Relaxed structures: TiSn3S5Se3

The amount of Bi in TiSn3S5Se3 was varied, by putting it in place of one S atom (site 1 of 5) in cells of 24 and 12 atoms. In each cell the atoms and the lattice relaxed.

TiSn3S5Se3 (Pm), relaxed in vdW-DF-cx (VASP):
{"group": "Pm", "cell": {"a": 6.428, "b": 3.647, "c": 11.678, "beta": 90.65}, "sites": [["S", "1a", 0.3225, 0, 0.3759], ["S", "1b", 0.1469, 0.5, 0.6122], ["S", "1b", 0.1711, 0.5, 0.1285], ["S", "1b", 0.8295, 0.5, 0.8757], ["S", "1b", 0.843, 0.5, 0.3799], ["Se", "1a", 0.3261, 0, 0.8591], ["Se", "1a", 0.6677, 0, 0.1426], ["Se", "1a", 0.6934, 0, 0.6318], ["Sn", "1a", 0.9993, 0, 0.0029], ["Sn", "1b", 0.4942, 0.5, 0.5035], ["Sn", "1b", 0.4984, 0.5, 0.0003], ["Ti", "1a", 0.0079, 0, 0.4874]]}

TiSn3S5Se3 (Pm), relaxed in LDA (CP2K):
{"group": "Pm", "cell": {"a": 6.375, "b": 3.632, "c": 11.226, "beta": 90.99}, "sites": [["S", "1a", 0.3202, 0, 0.3729], ["S", "1b", 0.149, 0.5, 0.6145], ["S", "1b", 0.1711, 0.5, 0.132], ["S", "1b", 0.8285, 0.5, 0.8728], ["S", "1b", 0.846, 0.5, 0.3771], ["Se", "1a", 0.3243, 0, 0.8573], ["Se", "1a", 0.668, 0, 0.1447], ["Se", "1a", 0.6925, 0, 0.6338], ["Sn", "1a", 0.9988, 0, 0.0034], ["Sn", "1b", 0.4959, 0.5, 0.5024], ["Sn", "1b", 0.4977, 0.5, 0.0004], ["Ti", "1a", 0.0081, 0, 0.4887]]}

Bi substituting for S (site 1 of 5) in TiSn3S5Se3 (Pm), 10% Bi, relaxed in r2SCAN+D3(BJ) (our DFT code) (doubtful):
24
Lattice="0 -7.3583 0 6.5292 3.6791 0.056 0.0918 3.6791 11.8862" pbc="T T T"
Sn 6.456 -3.604 0.173
Sn 6.456 -0.075 0.173
S 1.021 -1.84 1.527
Se 4.01 -3.811 1.566
Se 4.01 0.132 1.566
Bi 1.124 -5.519 2.503
S 5.735 -1.84 4.426
S 2.208 -3.646 4.51
S 2.208 -0.033 4.51
S 5.636 1.84 4.579
Ti 0.178 -3.627 5.832
Ti 0.178 -0.052 5.832
Sn 3.304 -1.84 6.05
Sn 3.389 1.84 5.978
S 1.094 1.84 7.171
S 1.061 -1.84 7.255
Se 4.64 -0.029 7.442
Se 4.64 3.708 7.442
Se 2.15 0 10.225
Se 2.15 3.679 10.225
S 5.734 5.519 10.449
S 5.358 1.84 10.507
Sn 3.519 -1.84 11.469
Sn 3.194 1.84 11.9

Bi substituting for S (site 1 of 5) in TiSn3S5Se3 (Pm), 10% Bi, relaxed in rVV10 (our DFT code):
24
Lattice="0 -7.4843 0 6.7248 3.7421 0.0431 0.0704 3.7421 11.9691" pbc="T T T"
Sn 6.628 -3.643 0.07
Sn 6.628 -0.1 0.07
S 1.006 -1.871 1.537
Se 4.054 -3.903 1.578
Se 4.054 0.161 1.578
Bi 1.655 -5.613 2.615
S 5.981 -1.871 4.467
S 2.209 -3.777 4.586
S 2.209 0.035 4.586
S 5.739 1.871 4.682
Ti 0.13 -3.616 5.913
Sn 3.698 -1.871 5.892
Ti 0.13 -0.126 5.913
Sn 3.36 1.871 6.305
S 1.182 -1.871 7.199
S 0.993 1.871 7.339
Se 4.811 -0.046 7.599
Se 4.811 3.788 7.599
Se 2.154 0.006 10.179
Se 2.154 3.736 10.179
S 5.86 5.613 10.429
S 5.336 1.871 10.459
Sn 3.587 -1.871 11.422
Sn 3.171 1.871 11.95

Bi substituting for S (site 1 of 5) in TiSn3S5Se3 (Pm), 10% Bi, relaxed in SCAN+rVV10 (VASP):
24
Lattice="0 -7.3589 0 6.5482 3.6794 0.0507 0.0823 3.6794 11.896" pbc="T T T"
Sn 6.488 -3.603 0.145
Sn 6.488 -0.077 0.145
S 1.029 -1.84 1.522
Se 4.035 -3.811 1.568
Se 4.035 0.131 1.568
Bi 1.131 -5.519 2.512
S 5.742 -1.84 4.431
S 2.192 -3.648 4.509
S 2.192 -0.031 4.509
S 5.647 1.84 4.584
Ti 0.163 -3.627 5.843
Ti 0.163 -0.052 5.843
Sn 3.374 1.84 5.979
Sn 3.32 -1.84 6.059
S 1.075 1.84 7.184
S 1.056 -1.84 7.259
Se 4.647 -0.02 7.455
Se 4.647 3.7 7.455
Se 2.16 0.003 10.223
Se 2.16 3.676 10.223
S 5.74 5.519 10.445
S 5.358 1.84 10.498
Sn 3.525 -1.84 11.487
Sn 3.199 1.84 11.914

Bi substituting for S (site 1 of 5) in TiSn3S5Se3 (Pm), 10% Bi, relaxed in LDA (CP2K):
24
Lattice="0 -7.2675 0 6.4568 3.6337 0.0614 0.1041 3.6337 11.4806" pbc="T T T"
Sn 6.37 -3.577 0.101
Sn 6.37 -0.057 0.101
Se 3.98 -3.769 1.544
S 0.985 -1.817 1.504
Se 3.98 0.135 1.544
Bi 1.187 -5.451 2.347
S 5.691 -1.817 4.317
S 2.178 -3.599 4.367
S 2.178 -0.034 4.367
S 5.6 1.817 4.434
Ti 0.186 -3.567 5.672
Ti 0.186 -0.067 5.672
Sn 3.34 1.817 5.843
Sn 3.332 -1.817 5.885
S 1.058 1.817 7.017
S 1.065 -1.817 7.082
Se 4.615 -0.014 7.304
Se 4.615 3.648 7.304
Se 2.123 0.027 9.776
Se 2.123 3.607 9.776
S 5.643 5.451 9.979
S 5.313 1.817 10.053
Sn 3.446 -1.817 11.039
Sn 3.162 1.817 11.481

Bi substituting for S (site 1 of 5) in TiSn3S5Se3 (Pm), 20% Bi, relaxed in r2SCAN+D3(BJ) (our DFT code):
12
Lattice="0 -3.7263 0 -6.5179 0 -0.0515 -0.0932 0 -12.6398" pbc="T T T"
Se -2.436 0 -10.604
Bi -4.381 -1.863 -10.143
S -4.454 0 -7.846
S -0.971 -1.863 -7.744
Ti -6.499 0 -6.467
Sn -3.135 -1.863 -6.266
S -5.495 -1.863 -5.177
Se -1.949 0 -4.769
Se -4.749 0 -2.221
S -1.421 -1.863 -1.499
Sn -3.798 -1.863 -0.639
Sn -0.285 0 -0.134

Bi substituting for S (site 1 of 5) in TiSn3S5Se3 (Pm), 20% Bi, relaxed in rVV10 (our DFT code):
12
Lattice="0 -3.8084 0 -6.6667 0 -0.0464 -0.0858 0 -12.6099" pbc="T T T"
Se -2.461 0 -10.542
Bi -4.454 -1.904 -10.09
S -4.642 0 -7.831
S -1.015 -1.904 -7.714
Ti -6.68 0 -6.455
Sn -3.22 -1.904 -6.156
S -5.684 -1.904 -5.13
Se -1.955 0 -4.665
Se -4.83 0 -2.297
S -1.402 -1.904 -1.577
Sn -3.828 -1.904 -0.694
Sn -0.257 0 -0.177

Bi substituting for S (site 1 of 5) in TiSn3S5Se3 (Pm), 20% Bi, relaxed in vdW-DF-cx (VASP):
12
Lattice="0 -3.7259 0 -6.4912 0 -0.0388 -0.0701 0 -12.3937" pbc="T T T"
Se -2.449 0 -10.418
Bi -4.44 -1.863 -9.931
S -4.473 0 -7.688
S -0.97 -1.863 -7.629
Ti -6.499 0 -6.317
Sn -3.122 -1.863 -6.108
S -5.51 -1.863 -5.023
Se -1.918 0 -4.586
Se -4.693 0 -2.221
S -1.327 -1.863 -1.535
Sn -3.698 -1.863 -0.618
Sn -0.199 0 -0.127

Bi substituting for S (site 1 of 5) in TiSn3S5Se3 (Pm), 20% Bi, relaxed in SCAN+rVV10 (VASP):
12
Lattice="0 -3.7282 0 -6.5282 0 -0.0413 -0.0736 0 -12.639" pbc="T T T"
Se -2.386 0 -10.59
Bi -4.351 -1.864 -10.168
S -4.492 0 -7.854
S -0.97 -1.864 -7.735
Ti -6.524 0 -6.45
Sn -3.158 -1.864 -6.277
S -5.524 -1.864 -5.156
Se -1.968 0 -4.766
Se -4.739 0 -2.21
S -1.394 -1.864 -1.489
Sn -3.774 -1.864 -0.629
Sn -0.257 0 -0.118

Bi substituting for S (site 1 of 5) in TiSn3S5Se3 (Pm), 20% Bi, relaxed in HSE06+D3(BJ) (our DFT code):
12
Lattice="0 -3.6988 0 -6.3987 0 -0.0323 -0.058 0 -12.1752" pbc="T T T"
Se -2.389 0 -10.215
Bi -4.348 -1.849 -9.812
S -0.964 -1.849 -7.494
S -4.384 0 -7.545
Ti -6.386 0 -6.207
Sn -3.081 -1.849 -5.989
S -5.42 -1.849 -4.909
Se -1.891 0 -4.508
Se -4.638 0 -2.193
S -1.304 -1.849 -1.466
Sn -3.665 -1.849 -0.651
Sn -0.211 0 -0.078

Bi substituting for S (site 1 of 5) in TiSn3S5Se3 (Pm), 20% Bi, relaxed in LDA (CP2K):
12
Lattice="0 -3.6951 0 -6.4357 0 -0.0161 -0.0275 0 -12.1149" pbc="T T T"
Se -2.334 0 -10.13
Bi -4.322 -1.848 -9.76
S -4.425 0 -7.469
S -0.952 -1.848 -7.432
Ti -6.425 0 -6.145
Sn -3.089 -1.848 -5.929
S -5.451 -1.848 -4.849
Se -1.893 0 -4.451
Se -4.66 0 -2.189
S -1.315 -1.848 -1.534
Sn -3.659 -1.848 -0.654
Sn -0.226 0 -0.129
